Relaxed structures: W5Mo

In W5Mo, every Mo atom was replaced by Nb or Ta. Each began in the structure of W5Mo, and the atoms and the lattice relaxed within its symmetry.

W5Mo (P4/mmm), relaxed in r2SCAN (VASP):
{"group": "P4/mmm", "cell": {"a": 3.17, "c": 9.51}, "sites": [["Mo", "1d", 0.5, 0.5, 0.5], ["W", "1a", 0, 0, 0], ["W", "2g", 0, 0, 0.3339], ["W", "2h", 0.5, 0.5, 0.167]]}

W5Mo (P4/mmm), relaxed in PBEsol (VASP):
{"group": "P4/mmm", "cell": {"a": 3.152, "c": 9.458}, "sites": [["Mo", "1d", 0.5, 0.5, 0.5], ["W", "1a", 0, 0, 0], ["W", "2g", 0, 0, 0.3341], ["W", "2h", 0.5, 0.5, 0.1671]]}

W5Mo (P4/mmm), relaxed in rMS-RPBEl (VASP):
{"group": "P4/mmm", "cell": {"a": 3.159, "c": 9.485}, "sites": [["Mo", "1d", 0.5, 0.5, 0.5], ["W", "1a", 0, 0, 0], ["W", "2g", 0, 0, 0.3338], ["W", "2h", 0.5, 0.5, 0.167]]}

W5Nb (P4/mmm), relaxed in PBEsol (VASP):
{"group": "P4/mmm", "cell": {"a": 3.168, "c": 9.543}, "sites": [["Nb", "1d", 0.5, 0.5, 0.5], ["W", "1a", 0, 0, 0], ["W", "2g", 0, 0, 0.3294], ["W", "2h", 0.5, 0.5, 0.1655]]}

W5Nb (P4/mmm), relaxed in rMS-RPBEl (VASP):
{"group": "P4/mmm", "cell": {"a": 3.175, "c": 9.572}, "sites": [["Nb", "1d", 0.5, 0.5, 0.5], ["W", "1a", 0, 0, 0], ["W", "2g", 0, 0, 0.329], ["W", "2h", 0.5, 0.5, 0.1653]]}

W5Ta (P4/mmm), relaxed in r2SCAN (VASP):
{"group": "P4/mmm", "cell": {"a": 3.187, "c": 9.605}, "sites": [["Ta", "1d", 0.5, 0.5, 0.5], ["W", "1a", 0, 0, 0], ["W", "2g", 0, 0, 0.3284], ["W", "2h", 0.5, 0.5, 0.1653]]}

W5Ta (P4/mmm), relaxed in PBEsol (VASP):
{"group": "P4/mmm", "cell": {"a": 3.17, "c": 9.546}, "sites": [["Ta", "1d", 0.5, 0.5, 0.5], ["W", "1a", 0, 0, 0], ["W", "2g", 0, 0, 0.3289], ["W", "2h", 0.5, 0.5, 0.1653]]}

W5Ta (P4/mmm), relaxed in rMS-RPBEl (VASP):
{"group": "P4/mmm", "cell": {"a": 3.176, "c": 9.567}, "sites": [["Ta", "1d", 0.5, 0.5, 0.5], ["W", "1a", 0, 0, 0], ["W", "2g", 0, 0, 0.3288], ["W", "2h", 0.5, 0.5, 0.1653]]}
